Relaxed structures: Au5CoSn6

One point defect at a time was put into Au5CoSn6: Au vacancy (site 3 of 3); Co interstitial. The perfect cell has 36 atoms. Its lattice was held, and the atoms relaxed.

A neutral Au vacancy (site 3 of 3) in Au5CoSn6 (P-3m1), 36-atom cell, relaxed in PBEsol:
{"group": "P31m", "cell": {"a": 7.328, "c": 16.452}, "sites": [["Au", "1a", 0, 0, 0.0015], ["Au", "1a", 0, 0, 0.1771], ["Au", "1a", 0, 0, 0.6533], ["Au", "1a", 0, 0, 0.8277], ["Au", "2b", "1/3", "2/3", 0.0014], ["Au", "2b", "1/3", "2/3", 0.1749], ["Au", "2b", "1/3", "2/3", 0.3442], ["Au", "2b", "1/3", "2/3", 0.6538], ["Au", "2b", "1/3", "2/3", 0.8265], ["Co", "1a", 0, 0, 0.4973], ["Co", "2b", "1/3", "2/3", 0.4984], ["Sn", "3c", 0, 0.3178, 0.2644], ["Sn", "3c", 0, 0.3339, 0.915], ["Sn", "3c", 0, 0.3366, 0.5593], ["Sn", "3c", 0, 0.6668, 0.0883], ["Sn", "3c", 0, 0.6679, 0.7399], ["Sn", "3c", 0, 0.6792, 0.433]]}

A neutral Co interstitial in Au5CoSn6 (P-3m1), 36-atom cell, relaxed in PBEsol:
{"group": "P31m", "cell": {"a": 7.328, "c": 16.452}, "sites": [["Au", "3c", 0, 0.3297, 0.8282], ["Au", "3c", 0, 0.3318, 0.173], ["Au", "3c", 0, 0.3342, 0.0007], ["Au", "3c", 0, 0.3348, 0.3445], ["Au", "3c", 0, 0.3426, 0.6565], ["Co", "1a", 0, 0, 0.5849], ["Co", "3c", 0, 0.3288, 0.5008], ["Sn", "1a", 0, 0, 0.0853], ["Sn", "1a", 0, 0, 0.4289], ["Sn", "1a", 0, 0, 0.7413], ["Sn", "2b", "1/3", "2/3", 0.0867], ["Sn", "2b", "1/3", "2/3", 0.4362], ["Sn", "2b", "1/3", "2/3", 0.7445], ["Sn", "3c", 0, 0.6559, 0.5606], ["Sn", "3c", 0, 0.6652, 0.9154], ["Sn", "3c", 0, 0.666, 0.2583]]}
